Relaxed structures: C4H5N3O2

Hydrostatic pressure was applied to C4H5N3O2. The atoms and the lattice relaxed at each pressure.

C4H5N3O2 (P1), relaxed in rVV10 (our DFT code):
14
Lattice="3.9164 -0.0194 0.0546 1.2672 5.4966 -0.0146 0.6546 -0.125 6.0269" pbc="T T T"
H 1.205 1.919 0.502
H 2.738 2.746 0.868
H 2.476 5.103 1.096
C 1.835 2.308 1.305
H 1.28 3.062 1.875
C 3.098 5.374 1.945
N 2.195 1.188 2.185
N 3.561 4.559 2.877
C 2.936 1.223 3.332
H 3.35 2.14 3.739
C 4.25 5.388 3.723
N 4.931 4.863 4.856
O 4.847 3.64 5.101
O 4.326 0.169 5.58

C4H5N3O2 (P1), relaxed in optPBE-vdW (VASP):
14
Lattice="4.0132 -0.0075 0.0549 1.3157 5.5841 -0.0145 0.6705 -0.125 6.0368" pbc="T T T"
H 1.241 1.955 0.527
H 2.788 2.767 0.882
H 2.564 5.212 1.114
C 1.883 2.336 1.325
H 1.343 3.092 1.905
C 3.193 5.481 1.957
N 2.244 1.209 2.197
N 3.67 4.662 2.878
C 3.002 1.238 3.334
H 3.422 2.152 3.741
C 4.372 5.487 3.719
N 5.075 4.964 4.839
O 5.01 3.734 5.077
O 4.423 0.19 5.558

C4H5N3O2 (P1), at 1 GPa, relaxed in r2SCAN+D3(BJ) (our DFT code):
14
Lattice="3.8138 -0.0247 0.0845 1.2271 5.4236 -0.0233 0.6837 -0.1435 5.9413" pbc="T T T"
H 1.19 1.868 0.482
H 2.698 2.703 0.864
H 2.402 5.013 1.078
C 1.8 2.263 1.287
H 1.237 3.009 1.842
C 3.018 5.284 1.921
N 2.152 1.16 2.165
N 3.473 4.48 2.851
C 2.88 1.202 3.307
H 3.29 2.115 3.709
C 4.153 5.304 3.69
N 4.834 4.789 4.81
O 4.769 3.582 5.043
O 4.245 0.162 5.533

C4H5N3O2 (P1), at 1 GPa, relaxed in rVV10 (our DFT code):
14
Lattice="3.84 -0.0262 0.0944 1.2334 5.4222 -0.0208 0.7042 -0.1447 5.9278" pbc="T T T"
H 1.188 1.883 0.477
H 2.713 2.718 0.846
H 2.415 5.014 1.073
C 1.81 2.28 1.281
H 1.247 3.034 1.841
C 3.039 5.282 1.92
N 2.168 1.169 2.168
N 3.504 4.466 2.848
C 2.906 1.205 3.315
H 3.321 2.121 3.723
C 4.192 5.294 3.695
N 4.885 4.763 4.812
O 4.815 3.535 5.042
O 4.313 0.14 5.547

C4H5N3O2 (P1), at 1 GPa, relaxed in optPBE-vdW (VASP):
14
Lattice="3.8858 -0.0209 0.0887 1.2559 5.4995 -0.0096 0.7023 -0.131 5.9813" pbc="T T T"
H 1.2 1.914 0.509
H 2.734 2.738 0.872
H 2.468 5.104 1.102
C 1.829 2.306 1.31
H 1.278 3.06 1.879
C 3.088 5.375 1.95
N 2.187 1.188 2.192
N 3.558 4.558 2.875
C 2.927 1.222 3.338
C 4.244 5.387 3.725
H 3.336 2.139 3.752
N 4.943 4.863 4.841
O 4.891 3.63 5.068
O 4.338 0.173 5.567

C4H5N3O2 (P1), at 1 GPa, relaxed in HSE06+D3 (VASP):
14
Lattice="3.8876 0.0019 0.0532 1.2891 5.4312 -0.0273 0.6468 -0.1318 5.9664" pbc="T T T"
H 1.212 1.884 0.487
H 2.726 2.711 0.849
H 2.486 5.048 1.08
C 1.83 2.278 1.286
H 1.271 3.032 1.835
C 3.105 5.319 1.92
N 2.181 1.182 2.165
N 3.564 4.516 2.843
C 2.917 1.221 3.299
H 3.333 2.132 3.701
C 4.252 5.336 3.677
N 4.93 4.817 4.795
O 4.85 3.615 5.029
O 4.29 0.173 5.517

C4H5N3O2 (P1), at 2 GPa, relaxed in r2SCAN+D3(BJ) (our DFT code):
14
Lattice="3.5959 -0.0093 0.0584 1.1794 5.3642 -0.0155 0.5961 -0.1192 6.1072" pbc="T T T"
H 1.133 1.847 0.483
H 2.621 2.69 0.898
H 2.309 4.945 1.085
C 1.714 2.254 1.301
H 1.136 3.004 1.833
C 2.876 5.225 1.958
N 2.038 1.163 2.203
N 3.271 4.434 2.923
C 2.687 1.222 3.391
H 3.065 2.14 3.811
C 3.893 5.269 3.794
N 4.506 4.765 4.953
O 4.425 3.561 5.195
O 3.93 0.201 5.694

C4H5N3O2 (P1), at 2 GPa, relaxed in rVV10 (our DFT code) (doubtful: it relaxed to a cell whose proportions differ from the given one's by over 8%):
14
Lattice="3.7641 -0.0286 0.1139 1.2057 5.3681 -0.0256 0.7222 -0.1563 5.8871" pbc="T T T"
H 1.171 1.856 0.459
H 2.688 2.697 0.836
H 2.362 4.949 1.057
C 1.782 2.261 1.266
H 1.211 3.014 1.816
C 2.983 5.216 1.905
N 2.134 1.157 2.162
N 3.441 4.401 2.836
C 2.862 1.194 3.315
H 3.273 2.11 3.727
C 4.12 5.229 3.688
N 4.812 4.696 4.799
O 4.752 3.465 5.018
O 4.262 0.124 5.545

C4H5N3O2 (P1), at 3 GPa, relaxed in r2SCAN+D3(BJ) (our DFT code):
14
Lattice="3.5275 -0.0114 0.0716 1.155 5.3173 -0.0178 0.6022 -0.1253 6.0815" pbc="T T T"
H 1.114 1.827 0.471
H 2.594 2.675 0.891
H 2.263 4.89 1.072
C 1.686 2.239 1.29
H 1.103 2.988 1.816
C 2.824 5.169 1.947
N 2.006 1.154 2.199
N 3.211 4.379 2.916
C 2.642 1.215 3.393
H 3.015 2.133 3.817
C 3.823 5.215 3.792
N 4.433 4.708 4.948
O 4.359 3.502 5.183
O 3.874 0.19 5.699

C4H5N3O2 (P1), at 3 GPa, relaxed in rVV10 (our DFT code) (doubtful: it relaxed to a cell whose proportions differ from the given one's by over 8%):
14
Lattice="3.6923 -0.0284 0.1241 1.1833 5.3244 -0.03 0.7256 -0.1637 5.873" pbc="T T T"
H 1.157 1.834 0.444
H 2.665 2.682 0.833
H 2.316 4.899 1.044
C 1.757 2.246 1.256
H 1.178 2.999 1.796
C 2.93 5.165 1.896
N 2.101 1.149 2.16
N 3.378 4.351 2.832
C 2.813 1.189 3.322
H 3.221 2.104 3.738
C 4.047 5.18 3.69
N 4.733 4.645 4.799
O 4.679 3.413 5.012
O 4.198 0.116 5.557

C4H5N3O2 (P1), at 3 GPa, relaxed in optPBE-vdW (VASP) (doubtful: it relaxed to a cell whose proportions differ from the given one's by over 8%):
14
Lattice="3.7336 -0.0264 0.123 1.1999 5.3822 -0.0222 0.73 -0.1552 5.9029" pbc="T T T"
H 1.167 1.86 0.469
H 2.683 2.697 0.853
H 2.355 4.966 1.065
C 1.774 2.265 1.278
H 1.205 3.019 1.827
C 2.969 5.233 1.917
N 2.119 1.161 2.176
N 3.424 4.417 2.847
C 2.838 1.199 3.334
C 4.095 5.246 3.705
H 3.242 2.113 3.753
N 4.787 4.716 4.813
O 4.745 3.48 5.026
O 4.231 0.137 5.563

C4H5N3O2 (P1), at 3 GPa, relaxed in HSE06+D3 (VASP):
14
Lattice="3.71 -0.0023 0.0879 1.2285 5.314 -0.0326 0.6644 -0.148 5.915" pbc="T T T"
H 1.165 1.836 0.458
H 2.667 2.669 0.834
H 2.363 4.911 1.054
C 1.766 2.242 1.261
H 1.197 2.998 1.793
C 2.97 5.181 1.902
N 2.102 1.159 2.158
N 3.406 4.38 2.835
C 2.807 1.202 3.309
H 3.215 2.112 3.718
C 4.074 5.2 3.682
N 4.736 4.675 4.798
O 4.661 3.47 5.018
O 4.145 0.142 5.541

C4H5N3O2 (P1), at 4 GPa, relaxed in rVV10 (our DFT code):
14
Lattice="3.561 -0.0183 0.109 1.1561 5.289 -0.0289 0.6722 -0.154 5.971" pbc="T T T"
H 1.125 1.82 0.443
H 2.62 2.672 0.853
H 2.258 4.859 1.044
C 1.706 2.239 1.263
H 1.119 2.995 1.789
C 2.845 5.13 1.913
N 2.031 1.151 2.183
N 3.255 4.323 2.871
C 2.695 1.199 3.372
C 3.889 5.157 3.748
H 3.084 2.116 3.8
N 4.538 4.627 4.879
O 4.479 3.395 5.094
O 4.007 0.135 5.653

C4H5N3O2 (P1), at 4 GPa, relaxed in optPBE-vdW (VASP) (doubtful: it relaxed to a cell whose proportions differ from the given one's by over 8%):
14
Lattice="3.6999 -0.0334 0.1414 1.1786 5.3382 -0.0249 0.7567 -0.1667 5.8406" pbc="T T T"
H 1.158 1.837 0.454
H 2.669 2.681 0.839
H 2.317 4.914 1.051
C 1.761 2.248 1.262
H 1.186 3 1.807
C 2.936 5.178 1.9
N 2.107 1.149 2.164
N 3.394 4.361 2.825
C 2.827 1.186 3.319
H 3.234 2.098 3.738
C 4.067 5.188 3.683
N 4.766 4.654 4.779
O 4.733 3.416 4.983
O 4.232 0.117 5.534
